Hf6MoCu (Pmmm)

Hf6MoCu was built from Ti6MoCu (I4/mmm) by rearranging the Cu and Mo atoms into a pattern of space group Pmmm, then replacing Ti by Hf.

How was it computed?
r2SCAN: meta-GGA DFT, gave the structure
HSE06: hybrid DFT, relaxed for itself
PBEsol: plane-wave DFT, relaxed for itself
MACE-MPA-0: machine-learned potential, relaxed for itself

Computing times, on virtual CPUs of a shared AMD EPYC server
Method | k-points | One run
r2SCAN | 12×7×6 | 95 s on 2 CPUs
PBEsol | 12×7×6 | 2.4 min on 1 CPU
r2SCAN+SOC | 12×7×6 | 2 min on 6 CPUs
HISS | 10×6×5 | 83 s on 12 CPUs
HSE06 | 10×6×5 | 90 s on 12 CPUs
MACE-MPA-0 | n/a | under 1 s on 1 CPU
One run is the wall time to compute the 8-atom cell from scratch, at fixed geometry with those k-points, plus any analysis of its bands, orbitals and charges, which differs between methods.

HSE06 tends to make a metal's bands too wide and its moments too large, so a GGA is often nearer to measurement. The density of states is a broadened average over interpolated bands, and can be 20% or more from the value at the Fermi level itself.

Where are the atoms?
The crystal is orthorhombic (Pmmm). Its primitive cell in fractional coordinates:
a, b, c = 3.31, 6.44, 7.451 Å; α, β, γ = 90°, 90°, 90°
Hf 0 0 0.4901
Hf 0 0.5 0.4901
Hf 0.5 0.7473 0.2074
Hf 0.5 0.2527 0.2074
Hf 0.5 0.7473 0.7728
Hf 0.5 0.2527 0.7728
Cu 0 0 0.9901
Mo 0 0.5 0.9901

What does the calculation predict?
Property | Method and value
Formation energy (eV/atom) | r2SCAN gives −0.017, HSE06 gives 0.026, PBEsol gives −0.035, MACE-MPA-0 gives −0.046
Volume per atom (Å³) | r2SCAN gives 19.85, HSE06 gives 20.23, PBEsol gives 19.23, MACE-MPA-0 gives 19.99
Bulk modulus (GPa) | r2SCAN gives 118, PBEsol gives 124, MACE-MPA-0 gives 120
Density of states at E_F (states/eV per atom) | r2SCAN gives 1.01, HSE06 gives 0.86, PBEsol gives 1.02
Shear modulus (GPa) | r2SCAN gives 53, PBEsol gives 54, MACE-MPA-0 gives 47
Debye temperature from elasticity (K) | r2SCAN gives 250, PBEsol gives 252, MACE-MPA-0 gives 236

It has no band gap in r2SCAN. It has none in HISS or HSE06 either.

What is known of its stability?
At 0 K, PBEsol finds no imaginary vibration at the zone centre.